Computed properties of NaBaAgHfS4 (I-4)

NaBaAgHfS4 was derived from NaBaAgSnS4 (I-4) by replacing Sn by Hf.

Structure relaxed by PBEsol in the program VASP. Relaxed separately: the hybrid HSE06 (VASP), the machine-learned potential PET-OMat-S and r2SCAN (GPAW).

Computing times, on virtual CPUs of a shared Intel Xeon server
Method | k-points | One run
PBEsol (VASP) | 5×5×5 | not given
r2SCAN (GPAW) | 5×5×5 | 4.6 min on 2 CPUs
SCAN+rVV10 (VASP) | 5×5×5 | not given
HSE06 (VASP) | 3×3×3 | not given
PET-OMat-S | n/a | under 1 s on 1 CPU
One run is the wall time to compute the 8-atom cell from scratch, at fixed geometry with those k-points, plus any analysis of its bands, orbitals and charges, which differs between methods. Semilocal runs correct the energies, forces and stresses of HSE06 (VASP) for a coarse k-mesh, and a single run's time leaves them out.

The formation energy's elemental references include the S8 molecule. The HSE06 k-mesh is coarse, which can put its gap about 0.05 eV off.

The crystal is tetragonal, I-4 (No. 82), with a = 7.001 Å, c = 8.113 Å. Its sites are Na 2a (0, 0, 0); S 8g (0.207, 0.311, 0.083); Ag 2b (0, 0, 1/2); Hf 2c (0, 1/2, 1/4); Ba 2d (1/2, 0, 1/4).

Property | Method and value
Band gap (eV) | PBEsol gives 1.75, HSE06 gives 2.97, r2SCAN gives 2.28
Formation energy (eV/atom) | PBEsol gives −1.337, HSE06 gives −1.480, PET-OMat-S gives −1.344
Volume per atom (Å³) | PBEsol gives 24.85, HSE06 gives 25.99, PET-OMat-S gives 26.43, r2SCAN gives 26.02
Mean static permittivity | PBEsol gives 11.7
Harmonic-mean electron mass (m_e) | PBEsol gives 1.027
Harmonic-mean hole mass (m_e) | PBEsol gives 0.83, HSE06 gives 0.85
Long-wavelength refractive index | PBEsol gives 2.39
Highest TO phonon at Γ (cm⁻¹) | PBEsol gives 367, PET-OMat-S gives 364, r2SCAN gives 373

In PBEsol the gap is indirect; the valence edge is mainly S p and Ag d; the conduction edge is mainly Hf d. The hybrid DSH in the program VASP has no result, as it needs a permittivity, and no sound one was reached.

At 0 K, PBEsol finds almost no stiffness against one strain, though local-orbital PBEsol in the program SIESTA finds no imaginary vibration at the zone centre.